Relaxed structures: Fe4GeSi3

In Fe4GeSi3, a fraction x of the Ge atoms was replaced by Sn. Every composition used one cell of 16 atoms with 2 of these sites, and the atoms and the lattice relaxed.

Fe4GeSi3 (R3), relaxed in PBE (GPAW):
{"group": "R3", "cell": {"a": 6.362, "c": 7.863}, "sites": [["Fe", "3a", 0, 0, 0.1389], ["Fe", "9b", 0.0115, 0.7555, 0.6198], ["Ge", "3a", 0, 0, 0.8416], ["Si", "9b", 0.1103, 0.3966, 0.0534]]}

Fe4SnSi3 (R3), spin-polarized, relaxed in PBE (GPAW):
{"group": "R3", "cell": {"a": 6.493, "c": 8.273}, "sites": [["Fe", "3a", 0, 0, 0.1519], ["Fe", "9b", 0.0822, 0.6672, 0.2799], ["Si", "9b", 0.1147, 0.403, 0.0538], ["Sn", "3a", 0, 0, 0.8469]]}
